Relaxed structures: Ga4SnO8

In Ga4SnO8, every Ga atom was replaced by Al, Sc or In. Each began in the structure of Ga4SnO8, and the atoms and the lattice relaxed within its symmetry.

Ga4SnO8 (C2/m), relaxed in r2SCAN:
{"group": "C2/m", "cell": {"a": 12.132, "b": 3.093, "c": 9.591, "beta": 123.43}, "sites": [["Ga", "4i", 0.0352, 0.5, 0.7069], ["Ga", "4i", 0.2394, 0, 0.6335], ["O", "4i", 0.0629, 0.5, 0.9166], ["O", "4i", 0.1038, 0, 0.6828], ["O", "4i", 0.1457, 0.5, 0.46], ["O", "4i", 0.1719, 0, 0.2279], ["Sn", "2a", 0, 0, 0]]}

Al4SnO8 (C2/m), relaxed in r2SCAN:
{"group": "C2/m", "cell": {"a": 11.662, "b": 2.998, "c": 9.366, "beta": 123.1}, "sites": [["Al", "4i", 0.0364, 0.5, 0.7052], ["Al", "4i", 0.2369, 0, 0.6294], ["O", "4i", 0.0658, 0.5, 0.9113], ["O", "4i", 0.101, 0, 0.6784], ["O", "4i", 0.144, 0.5, 0.4571], ["O", "4i", 0.1763, 0, 0.2333], ["Sn", "2a", 0, 0, 0]]}

Sc4SnO8 (C2/m), relaxed in r2SCAN:
{"group": "C2/m", "cell": {"a": 12.944, "b": 3.263, "c": 10.174, "beta": 124.92}, "sites": [["O", "4i", 0.0597, 0.5, 0.9262], ["O", "4i", 0.1074, 0, 0.6884], ["O", "4i", 0.1465, 0.5, 0.4621], ["O", "4i", 0.1613, 0, 0.2225], ["Sc", "4i", 0.0378, 0.5, 0.7156], ["Sc", "4i", 0.2406, 0, 0.6348], ["Sn", "2a", 0, 0, 0]]}

Sc4SnO8 (C2/m), held on the lattice of Ga4SnO8, relaxed in r2SCAN:
{"group": "C2/m", "cell": {"a": 12.133, "b": 3.093, "c": 9.591, "beta": 123.43}, "sites": [["O", "4i", 0.1062, 0.5, 0.9879], ["O", "4i", 0.1062, 0, 0.248], ["O", "4i", 0.1238, 0, 0.7224], ["O", "4i", 0.1474, 0.5, 0.4902], ["Sc", "4i", 0.0313, 0.5, 0.7333], ["Sc", "4i", 0.2438, 0, 0.6429], ["Sn", "2a", 0, 0, 0]]}

Sc4SnO8 (C2/m), held on the lattice of Ga4SnO8, relaxed in PBEsol:
{"group": "C2/m", "cell": {"a": 12.154, "b": 3.101, "c": 9.6, "beta": 123.34}, "sites": [["O", "4i", 0.1056, 0.5, 0.9854], ["O", "4i", 0.1077, 0, 0.2491], ["O", "4i", 0.1221, 0, 0.7203], ["O", "4i", 0.1482, 0.5, 0.4899], ["Sc", "4i", 0.0303, 0.5, 0.732], ["Sc", "4i", 0.2431, 0, 0.642], ["Sn", "2a", 0, 0, 0]]}
